Relaxed structures: CoV2S4

In CoV2S4, a fraction x of the V atoms was replaced by Mn. Every composition used one cell of 7 atoms with 2 of these sites, and the atoms and the lattice relaxed.

CoV2S4 (C2/m), relaxed in PBEsol:
{"group": "C2/m", "cell": {"a": 11.728, "b": 3.178, "c": 5.698, "beta": 115.72}, "sites": [["Co", "2a", 0, 0, 0], ["S", "4i", 0.1016, 0, 0.4387], ["S", "4i", 0.1349, 0.5, 0.9763], ["V", "4i", 0.2394, 0.5, 0.6888]]}

CoV2S4 (C2/m), relaxed in r2SCAN:
{"group": "C2/m", "cell": {"a": 11.96, "b": 3.235, "c": 5.774, "beta": 115.94}, "sites": [["Co", "2a", 0, 0, 0], ["S", "4i", 0.105, 0, 0.4397], ["S", "4i", 0.1339, 0.5, 0.978], ["V", "4i", 0.2393, 0.5, 0.6853]]}

CoV2S4 (C2/m), relaxed in HSE06:
{"group": "C2/m", "cell": {"a": 11.984, "b": 3.195, "c": 5.725, "beta": 115.45}, "sites": [["Co", "2a", 0, 0, 0], ["S", "4i", 0.1037, 0, 0.4399], ["S", "4i", 0.1344, 0.5, 0.9794], ["V", "4i", 0.2395, 0.5, 0.677]]}

CoMnVS4 (Cm), spin-polarized, relaxed in r2SCAN (doubtful):
{"group": "Cm", "cell": {"a": 12.462, "b": 3.397, "c": 5.9, "beta": 118.07}, "sites": [["Co", "2a", 0.015, 0, 0.9997], ["Mn", "2a", 0.2396, 0.5, 0.7118], ["S", "2a", 0.113, 0, 0.4527], ["S", "2a", 0.134, 0.5, 0.9712], ["S", "2a", 0.3617, 0, 0.0174], ["S", "2a", 0.3816, 0.5, 0.5636], ["V", "2a", 0.255, 0, 0.2836]]}
